Relaxed structures: MoSSe

Biaxial strain was applied to a sheet of MoSSe in its plane. Positive strain is tensile. Only the atoms relaxed in the strained cells.

A sheet of MoSSe, -2% biaxial strain in its plane, relaxed in PBEsol (VASP):
3
Lattice="3.1391 0 0 -1.5696 2.7186 0 0 0 16.2504" pbc="T T F"
S 1.57 0.906 6.489
Mo 0 1.812 8.036
Se 1.57 0.906 9.761

A sheet of MoSSe, -1% biaxial strain in its plane, relaxed in PBEsol (VASP):
3
Lattice="3.1712 0 0 -1.5856 2.7463 0 0 0 16.2504" pbc="T T F"
S 1.586 0.915 6.501
Mo 0 1.831 8.037
Se 1.586 0.915 9.749

A sheet of MoSSe, +1% biaxial strain in its plane, relaxed in PBEsol (VASP):
3
Lattice="3.2352 0 0 -1.6176 2.8018 0 0 0 16.2504" pbc="T T F"
S 1.618 0.934 6.524
Mo 0 1.868 8.037
Se 1.618 0.934 9.726

A sheet of MoSSe, +2% biaxial strain in its plane, relaxed in PBEsol (VASP):
3
Lattice="3.2673 0 0 -1.6336 2.8295 0 0 0 16.2504" pbc="T T F"
S 1.634 0.943 6.535
Mo 0 1.886 8.037
Se 1.634 0.943 9.715
